IrAuSe4 (P21/c)

IrAuSe4 was modelled from IrAgSe4 (P21/c; itself made from PdSe2 by substitution) by replacing Ag by Au.

PBEsol: plane-wave DFT (Quantum ESPRESSO), gave the structure

Computing times, on virtual CPUs of a shared server
Method | k-points | One run
PBEsol (Quantum ESPRESSO) | 5×5×5 | 2.9 min on 8 CPUs
rSCAN (GPAW) | 5×5×5 | not given
One run is the wall time to compute the 12-atom cell from scratch, at fixed geometry with those k-points, plus any analysis of its bands, orbitals and charges, which differs between methods.

The density of states is a broadened average over interpolated bands, and can be 20% or more from the value at the Fermi level itself.

The crystal is monoclinic (P21/c). Its primitive cell in fractional coordinates:
a, b, c = 6.52, 6.06, 6.101 Å; α, β, γ = 90°, 84.57°, 90°
Se 0.137 0.1105 0.6105
Se 0.4 0.8728 0.1368
Se 0.6 0.3728 0.3632
Se 0.863 0.6105 0.8895
Se 0.137 0.3895 0.1105
Se 0.4 0.6272 0.6368
Se 0.6 0.1272 0.8632
Se 0.863 0.8895 0.3895
Au 0 0.5 0.5
Au 0 0 0
Ir 0.5 0.5 0
Ir 0.5 0 0.5

Formation energy (eV/atom): PBEsol gives −0.143
Volume per atom (Å³): PBEsol gives 20.00
Density of states within 0.4 eV of E_F (states/eV per atom): PBEsol gives 0.45

It has no band gap in PBEsol. The machine-learned potential SevenNet-l3i5 has no result, as it relaxes the crystal to another structure.